Relaxed structures: NiMn

A uniaxial stress strained NiMn along [110]. Positive strain is tensile. The atoms and the rest of the lattice relaxed, so that the only stress is the imposed one.

NiMn (Pm-3m), spin-polarized, relaxed in HSEsol (our DFT code):
{"group": "Pm-3m", "cell": {"a": 2.923}, "sites": [["Mn", "1a", 0, 0, 0], ["Ni", "1b", 0.5, 0.5, 0.5]]}

NiMn (Pm-3m), -1.6% uniaxial strain along [110], spin-polarized, relaxed in r2SCAN (our DFT code):
{"group": "Cmmm", "cell": {"a": 4.067, "b": 4.094, "c": 2.981}, "sites": [["Mn", "2a", 0, 0, 0], ["Ni", "2c", 0, 0.5, 0.5]]}

NiMn (Pm-3m), -1.6% uniaxial strain along [110], spin-polarized, relaxed in HSEsol (our DFT code):
{"group": "Cmmm", "cell": {"a": 4.067, "b": 4.135, "c": 2.948}, "sites": [["Mn", "2a", 0, 0, 0], ["Ni", "2c", 0, 0.5, 0.5]]}

NiMn (Pm-3m), -1.6% uniaxial strain along [110], spin-polarized, relaxed in HSE06 (our DFT code):
{"group": "Cmmm", "cell": {"a": 4.119, "b": 4.186, "c": 2.987}, "sites": [["Mn", "2a", 0, 0, 0], ["Ni", "2c", 0, 0.5, 0.5]]}

NiMn (Pm-3m), -0.8% uniaxial strain along [110], spin-polarized, relaxed in r2SCAN (our DFT code):
{"group": "Cmmm", "cell": {"a": 4.1, "b": 4.121, "c": 2.945}, "sites": [["Mn", "2a", 0, 0, 0], ["Ni", "2c", 0, 0.5, 0.5]]}

NiMn (Pm-3m), -0.8% uniaxial strain along [110], spin-polarized, relaxed in HSEsol (our DFT code):
{"group": "Cmmm", "cell": {"a": 4.1, "b": 4.135, "c": 2.936}, "sites": [["Mn", "2a", 0, 0, 0], ["Ni", "2c", 0, 0.5, 0.5]]}

NiMn (Pm-3m), -0.8% uniaxial strain along [110], spin-polarized, relaxed in HSE06 (our DFT code):
{"group": "Cmmm", "cell": {"a": 4.152, "b": 4.185, "c": 2.975}, "sites": [["Mn", "2a", 0, 0, 0], ["Ni", "2c", 0, 0.5, 0.5]]}

NiMn (Pm-3m), +0.8% uniaxial strain along [110], spin-polarized, relaxed in r2SCAN (our DFT code):
{"group": "Cmmm", "cell": {"a": 4.139, "b": 4.166, "c": 2.906}, "sites": [["Mn", "2a", 0, 0, 0], ["Ni", "2c", 0, 0.5, 0.5]]}

NiMn (Pm-3m), +0.8% uniaxial strain along [110], spin-polarized, relaxed in HSEsol (our DFT code):
{"group": "Cmmm", "cell": {"a": 4.133, "b": 4.167, "c": 2.911}, "sites": [["Mn", "2a", 0, 0, 0], ["Ni", "2c", 0, 0.5, 0.5]]}

NiMn (Pm-3m), +0.8% uniaxial strain along [110], spin-polarized, relaxed in HSE06 (our DFT code):
{"group": "Cmmm", "cell": {"a": 4.188, "b": 4.22, "c": 2.946}, "sites": [["Mn", "2a", 0, 0, 0], ["Ni", "2c", 0, 0.5, 0.5]]}

NiMn (Pm-3m), +1.6% uniaxial strain along [110], spin-polarized, relaxed in r2SCAN (our DFT code):
{"group": "Cmmm", "cell": {"a": 4.142, "b": 4.199, "c": 2.892}, "sites": [["Mn", "2a", 0, 0, 0], ["Ni", "2c", 0, 0.5, 0.5]]}

NiMn (Pm-3m), +1.6% uniaxial strain along [110], spin-polarized, relaxed in HSEsol (our DFT code):
{"group": "Cmmm", "cell": {"a": 4.133, "b": 4.199, "c": 2.901}, "sites": [["Mn", "2a", 0, 0, 0], ["Ni", "2c", 0, 0.5, 0.5]]}

NiMn (Pm-3m), +1.6% uniaxial strain along [110], spin-polarized, relaxed in HSE06 (our DFT code):
{"group": "Cmmm", "cell": {"a": 4.189, "b": 4.253, "c": 2.936}, "sites": [["Mn", "2a", 0, 0, 0], ["Ni", "2c", 0, 0.5, 0.5]]}

NiMn (Pm-3m), +1.6% uniaxial strain along [110], other dimensions held, spin-polarized, relaxed in r2SCAN (our DFT code):
{"group": "Cmmm", "cell": {"a": 4.133, "b": 4.199, "c": 2.922}, "sites": [["Mn", "2a", 0, 0, 0], ["Ni", "2c", 0, 0.5, 0.5]]}

NiMn (Pm-3m), +1.6% uniaxial strain along [110], other dimensions held, spin-polarized, relaxed in PBEsol (our DFT code):
{"group": "Cmmm", "cell": {"a": 4.057, "b": 4.122, "c": 2.869}, "sites": [["Mn", "2a", 0, 0, 0], ["Ni", "2c", 0, 0.5, 0.5]]}

NiMn (Pm-3m), +1.6% uniaxial strain along [110], other dimensions held, spin-polarized, relaxed in r2SCAN-L (VASP):
{"group": "Cmmm", "cell": {"a": 4.126, "b": 4.192, "c": 2.917}, "sites": [["Mn", "2a", 0, 0, 0], ["Ni", "2c", 0, 0.5, 0.5]]}

NiMn (Pm-3m), +1.6% uniaxial strain along [110], other dimensions held, spin-polarized, relaxed in HSEsol (our DFT code):
{"group": "Cmmm", "cell": {"a": 4.133, "b": 4.199, "c": 2.923}, "sites": [["Mn", "2a", 0, 0, 0], ["Ni", "2c", 0, 0.5, 0.5]]}

NiMn (Pm-3m), +1.6% uniaxial strain along [110], other dimensions held, spin-polarized, relaxed in HSE06 (our DFT code):
{"group": "Cmmm", "cell": {"a": 4.186, "b": 4.253, "c": 2.96}, "sites": [["Mn", "2a", 0, 0, 0], ["Ni", "2c", 0, 0.5, 0.5]]}

NiMn (Pm-3m), +1.6% uniaxial strain along [110], other dimensions held, spin-polarized, relaxed in LDA (CP2K):
{"group": "Cmmm", "cell": {"a": 4.008, "b": 4.072, "c": 2.834}, "sites": [["Mn", "2a", 0, 0, 0], ["Ni", "2c", 0, 0.5, 0.5]]}
